Relaxed structures: Ge4SSe2Te

Shear strain was applied to Ge4SSe2Te between [100] and [010]. The strain is the decrease of the right angle between them, in hundredths of a radian. Indices refer to the conventional cell of the ordered crystal (Pm). Only the atoms relaxed in the strained cells.

Ge4SSe2Te (Pm), relaxed in rev-vdW-DF2 (Quantum ESPRESSO):
{"group": "Pm", "cell": {"a": 4.439, "b": 3.92, "c": 11.088, "beta": 90.53}, "sites": [["Ge", "1a", 0.6544, 0, 0.6118], ["Ge", "1a", 0.8779, 0, 0.1314], ["Ge", "1b", 0.0713, 0.5, 0.8552], ["Ge", "1b", 0.3884, 0.5, 0.3845], ["S", "1b", 0.0047, 0.5, 0.6395], ["Se", "1a", 0.0031, 0, 0.3616], ["Se", "1b", 0.4926, 0.5, 0.156], ["Te", "1a", 0.5075, 0, 0.8599]]}

Ge4SSe2Te (Pm), +1.12% shear strain between [100] and [010], relaxed in rev-vdW-DF2 (Quantum ESPRESSO):
8
Lattice="4.4361 0.0249 -0.006 -0.0219 -3.921 0 0.0971 0.0005 -11.0932" pbc="T T T"
Ge 3.977 0.019 -9.639
Se 2.254 -1.935 -9.366
Se 0.054 -3.909 -7.081
Ge 1.774 -1.954 -6.832
Ge 2.918 -3.903 -4.308
S 0.046 -1.972 -3.998
Ge 0.32 -1.954 -1.608
Te 2.267 0.002 -1.557

Ge4SSe2Te (Pm), +2.25% shear strain between [100] and [010], relaxed in rev-vdW-DF2 (Quantum ESPRESSO):
8
Lattice="4.4361 0.05 -0.006 -0.0441 -3.921 0.0001 0.0971 0.0009 -11.0932" pbc="T T T"
Ge 3.977 0.038 -9.64
Se 2.243 -1.911 -9.366
Se 0.031 -3.896 -7.081
Ge 1.762 -1.948 -6.832
Ge 2.897 -3.884 -4.309
S 0.035 -1.984 -3.998
Ge 0.309 -1.949 -1.608
Te 2.267 0.003 -1.558

Ge4SSe2Te (Pm), +3.38% shear strain between [100] and [010], relaxed in rev-vdW-DF2 (Quantum ESPRESSO):
8
Lattice="4.4361 0.0751 -0.006 -0.0662 -3.921 0.0001 0.0971 0.0014 -11.0932" pbc="T T T"
Ge 3.976 0.057 -9.64
Se 2.232 -1.886 -9.364
Se 0.009 -3.883 -7.082
Ge 1.75 -1.94 -6.83
Ge 2.875 -3.865 -4.31
S 0.024 -1.995 -3.998
Ge 0.299 -1.944 -1.608
Te 2.266 0.004 -1.558
